Relaxed structures: TiMoN2

In TiMoN2, every Ti atom was replaced by Ta or W. Each began in the structure of TiMoN2, and the atoms and the lattice relaxed within its symmetry.

WMoN2 (P-6m2), held on the lattice of TiMoN2, relaxed in PBEsol (our DFT code):
{"group": "P-6m2", "cell": {"a": 2.839, "c": 5.524}, "sites": [["Mo", "1e", "2/3", "1/3", 0], ["N", "2h", "1/3", "2/3", 0.2555], ["W", "1f", "2/3", "1/3", 0.5]]}

WMoN2 (P-6m2), held on the lattice of TiMoN2, relaxed in PBE (Quantum ESPRESSO):
{"group": "P-6m2", "cell": {"a": 2.867, "c": 5.579}, "sites": [["Mo", "1e", "2/3", "1/3", 0], ["N", "2h", "1/3", "2/3", 0.2564], ["W", "1f", "2/3", "1/3", 0.5]]}

WMoN2 (P-6m2), held on the lattice of TiMoN2, relaxed in r2SCAN (our DFT code):
{"group": "P-6m2", "cell": {"a": 2.856, "c": 5.564}, "sites": [["Mo", "1e", "2/3", "1/3", 0], ["N", "2h", "1/3", "2/3", 0.257], ["W", "1f", "2/3", "1/3", 0.5]]}
